Crystal record: InGa3B4O12 (R32)

This crystal was modelled from YGa3B4O12 (R32) by replacing Y by In.

How was it computed?
Structure relaxed by PBE in the program VASP. Also run on that structure: the hybrid HSE06 (VASP). Relaxed separately: the machine-learned potential MACE-MPA-0 and r2SCAN (GPAW).

Computing times, on virtual CPUs of a shared server
Method | k-points | One run
PBE (VASP) | 4×4×4 | not given
r2SCAN (GPAW) | 4×4×4 | 4 min on 8 CPUs
HSE06 (VASP) | 2×2×2 | not given
MACE-MPA-0 | n/a | 1.3 s on 1 CPU
One run is the wall time to compute the 20-atom cell from scratch, at fixed geometry with those k-points, plus any analysis of its bands, orbitals and charges, which differs between methods.

Where are the atoms?
Trigonal, R32 (No. 155, hexagonal axes), with a = 9.521 Å, c = 7.470 Å
B 9d (0, 0.4508, 0), 3a (0, 0, 0)
O 18f (0.2090, 0.0248, 0.322), 9d (0, 0.8550, 0), 9d (0, 0.5946, 0)
Ga 9e (0, 0.5498, 1/2)
In 3b (0, 0, 1/2)

In has 6 O at 2.30 Å; Ga has 6 O at 1.98 to 2.01 Å; B has 3 O at 1.37 to 1.39 Å.

What does the calculation predict?
Property | Method and value
Band gap (eV) | PBE gives 2.34, HSE06 gives 4.10, r2SCAN gives 3.22
Formation energy (eV/atom) | PBE gives −2.070, MACE-MPA-0 gives −2.235
Volume per atom (Å³) | PBE gives 9.77, MACE-MPA-0 gives 9.76, r2SCAN gives 9.48
Bulk modulus (GPa) | MACE-MPA-0 gives 169
Harmonic-mean electron mass (m_e) | PBE gives 0.443

In PBE the gap is indirect; the valence edge is mainly O p; the conduction edge is mainly In s and O s.

What is known of its stability?
At 0 K, MACE-MPA-0 finds no imaginary vibration at the zone centre.